Relaxed structures: In2GaAs2Sb

One point defect at a time was put into In2GaAs2Sb: Ga vacancy; Sb-on-As antisite; Ga-on-Sb antisite. The perfect cell has 30 atoms. Its lattice was held, and the atoms relaxed.

In2GaAs2Sb (Cm), relaxed in PBE (Quantum ESPRESSO):
{"group": "Cm", "cell": {"a": 7.597, "b": 13.074, "c": 4.384, "beta": 125.24}, "sites": [["As", "4b", 0.4888, 0.1609, 0.989], ["Ga", "2a", 0.2726, 0, 0.7724], ["In", "4b", 0.2388, 0.3279, 0.7387], ["Sb", "2a", 0.0221, 0, 0.0222]]}

A neutral Ga vacancy in In2GaAs2Sb (Cm), 30-atom cell, spin-polarized, relaxed in PBE (Quantum ESPRESSO):
29
Lattice="6.5754 6.5371 3.1022 6.5754 -6.5371 3.1022 8.7671 0 -6.2043" pbc="T T T"
Sb 8.753 0 -6.107
Ga 6.531 0 -4.53
Ga 10.969 0 -4.518
As 11 -2.115 -3.162
As 11 2.115 -3.162
In 17.615 -2.263 -1.707
In 17.615 2.263 -1.707
In 8.805 -2.197 -1.559
In 8.805 2.197 -1.559
In 13.16 -2.17 -1.53
In 13.16 2.17 -1.53
As 8.753 -4.45 -0.06
As 8.753 4.45 -0.06
As 13.164 -4.452 -0.029
As 13.164 4.452 -0.029
Sb 4.447 0 0.139
Sb 17.477 0 0.091
Sb 9.118 0 0.344
Sb 12.819 0 0.355
In 6.458 -4.275 1.401
In 6.458 4.275 1.401
In 10.946 -4.238 1.523
In 10.946 4.238 1.523
Ga 6.701 0 1.673
Ga 15.215 0 1.652
As 10.939 -1.894 2.811
As 10.939 1.894 2.811
As 6.569 -2.103 3.044
As 6.569 2.103 3.044

A neutral Sb-on-As antisite in In2GaAs2Sb (Cm), 30-atom cell, relaxed in PBE (Quantum ESPRESSO):
30
Lattice="6.5754 6.5371 3.1022 6.5754 -6.5371 3.1022 8.7671 0 -6.2043" pbc="T T T"
Sb 8.792 0.005 -6.063
Ga 6.594 -0.019 -4.532
Ga 10.963 0.015 -4.502
As 10.941 -2.105 -3.186
As 10.945 2.086 -3.125
In 8.777 -2.252 -1.617
In 13.109 -2.253 -1.629
In 8.735 2.244 -1.616
In 17.55 2.229 -1.605
In 13.17 2.269 -1.628
In 17.421 -2.269 -1.544
As 13.156 -4.451 -0.108
As 8.742 -4.443 -0.083
As 8.807 4.436 -0.082
As 13.17 4.438 -0.067
Sb 4.385 -0.01 0.148
Sb 8.744 0.007 0.127
Sb 13.156 0.012 0.101
Sb 17.523 -0.002 0.165
In 10.959 -4.384 1.409
In 6.575 -4.287 1.486
In 6.699 4.271 1.544
In 10.984 4.311 1.477
Ga 10.961 0.123 1.619
Ga 6.577 -0.005 1.701
Ga 15.319 0.005 1.686
As 6.531 -2.108 3.04
Sb 10.959 -2.098 3.04
As 10.962 2.151 3.032
As 6.603 2.084 3.055

A neutral Ga-on-Sb antisite in In2GaAs2Sb (Cm), 30-atom cell, relaxed in PBE (Quantum ESPRESSO):
30
Lattice="6.5754 6.5371 3.1022 6.5754 -6.5371 3.1022 8.7671 0 -6.2043" pbc="T T T"
Ga 8.784 0 -5.973
Ga 6.662 0 -4.586
Ga 10.823 0 -4.552
As 10.976 -2.101 -3.171
As 10.976 2.101 -3.171
In 8.774 -2.257 -1.632
In 13.163 -2.256 -1.614
In 17.527 -2.255 -1.624
In 8.774 2.257 -1.632
In 13.163 2.256 -1.614
In 17.527 2.255 -1.624
As 13.163 -4.455 -0.078
As 8.766 -4.449 -0.056
As 8.766 4.449 -0.056
As 13.163 4.455 -0.078
Sb 8.756 0 0.125
Sb 13.155 0 0.135
Sb 17.559 0 0.134
Sb 4.351 0 0.169
In 6.556 -4.45 1.514
In 10.966 -4.312 1.483
In 10.966 4.312 1.483
In 6.556 4.45 1.514
Ga 6.568 0 1.684
Ga 10.944 0 1.683
Ga 15.359 0 1.691
As 6.573 -2.16 3.018
As 10.959 -2.1 3.028
As 10.959 2.1 3.028
As 6.573 2.16 3.018
